Relaxed structures: LaYNi2C4

One point defect at a time was put into LaYNi2C4: Y vacancy; La-on-Y antisite. The perfect cell has 32 atoms. Its lattice was held, and the atoms relaxed.

LaYNi2C4 (Pmm2), relaxed in PBE:
{"group": "Pmm2", "cell": {"a": 3.806, "b": 4.547, "c": 6.088}, "sites": [["C", "2h", 0.5, 0.1485, 0.2945], ["C", "2h", 0.5, 0.3476, 0.8074], ["La", "1b", 0, 0.5, 0.504], ["Ni", "1c", 0.5, 0, 0.6145], ["Ni", "1d", 0.5, 0.5, 0.1113], ["Y", "1a", 0, 0, 0.9963]]}

LaYNi2C4 (Pmm2), relaxed in r2SCAN:
{"group": "Pmm2", "cell": {"a": 3.812, "b": 4.515, "c": 6.068}, "sites": [["C", "2h", 0.5, 0.1488, 0.2948], ["C", "2h", 0.5, 0.347, 0.808], ["La", "1b", 0, 0.5, 0.5044], ["Ni", "1c", 0.5, 0, 0.6133], ["Ni", "1d", 0.5, 0.5, 0.11], ["Y", "1a", 0, 0, 0.9966]]}

A neutral Y vacancy in LaYNi2C4 (Pmm2), 32-atom cell, relaxed in PBE:
{"group": "Imm2", "cell": {"a": 7.613, "b": 9.093, "c": 12.176}, "sites": [["C", "8e", 0.2193, 0.3234, 0.902], ["C", "8e", 0.2243, 0.427, 0.1515], ["C", "8e", 0.2429, 0.1749, 0.9039], ["C", "8e", 0.2461, 0.4256, 0.6467], ["La", "4d", 0, 0.2308, 0.7375], ["La", "4d", 0, 0.2341, 0.2617], ["Ni", "4c", 0.2202, 0.5, 0.805], ["Ni", "4c", 0.2365, 0.5, 0.3108], ["Ni", "8e", 0.2344, 0.2507, 0.0558], ["Y", "2a", 0, 0, 0.9973], ["Y", "2b", 0, 0.5, 0.4991], ["Y", "2b", 0, 0.5, 0.996]]}

A neutral Y vacancy in LaYNi2C4 (Pmm2), 32-atom cell, relaxed in r2SCAN:
{"group": "Imm2", "cell": {"a": 7.624, "b": 9.029, "c": 12.136}, "sites": [["C", "8e", 0.2197, 0.3234, 0.9026], ["C", "8e", 0.2238, 0.4269, 0.1517], ["C", "8e", 0.2435, 0.1745, 0.9042], ["C", "8e", 0.2455, 0.4254, 0.6468], ["La", "4d", 0, 0.2298, 0.7372], ["La", "4d", 0, 0.233, 0.2623], ["Ni", "4c", 0.2194, 0.5, 0.8044], ["Ni", "4c", 0.2361, 0.5, 0.3102], ["Ni", "8e", 0.2343, 0.2505, 0.0552], ["Y", "2a", 0, 0, 0.9972], ["Y", "2b", 0, 0.5, 0.4988], ["Y", "2b", 0, 0.5, 0.9959]]}

A neutral La-on-Y antisite in LaYNi2C4 (Pmm2), 32-atom cell, relaxed in PBE:
{"group": "Imm2", "cell": {"a": 7.613, "b": 9.093, "c": 12.176}, "sites": [["C", "8e", 0.2352, 0.4256, 0.1499], ["C", "8e", 0.2405, 0.3254, 0.9021], ["C", "8e", 0.2431, 0.1738, 0.9039], ["C", "8e", 0.2482, 0.4257, 0.6464], ["La", "2a", 0, 0, 0.4985], ["La", "4d", 0, 0.2407, 0.7483], ["La", "4d", 0, 0.2425, 0.2542], ["Ni", "4c", 0.2321, 0.5, 0.805], ["Ni", "4c", 0.2372, 0.5, 0.3088], ["Ni", "8e", 0.2411, 0.2498, 0.0557], ["Y", "2a", 0, 0, 0.9968], ["Y", "2b", 0, 0.5, 0.5013], ["Y", "2b", 0, 0.5, 0.9986]]}

A neutral La-on-Y antisite in LaYNi2C4 (Pmm2), 32-atom cell, relaxed in r2SCAN:
{"group": "Imm2", "cell": {"a": 7.624, "b": 9.029, "c": 12.136}, "sites": [["C", "8e", 0.2347, 0.4254, 0.1501], ["C", "8e", 0.2409, 0.3256, 0.9024], ["C", "8e", 0.2424, 0.1735, 0.9043], ["C", "8e", 0.2476, 0.4255, 0.6465], ["La", "2a", 0, 0, 0.4985], ["La", "4d", 0, 0.2396, 0.7482], ["La", "4d", 0, 0.2416, 0.2545], ["Ni", "4c", 0.2303, 0.5, 0.8044], ["Ni", "4c", 0.2355, 0.5, 0.3084], ["Ni", "8e", 0.2408, 0.2497, 0.0552], ["Y", "2a", 0, 0, 0.9969], ["Y", "2b", 0, 0.5, 0.5016], ["Y", "2b", 0, 0.5, 0.9989]]}
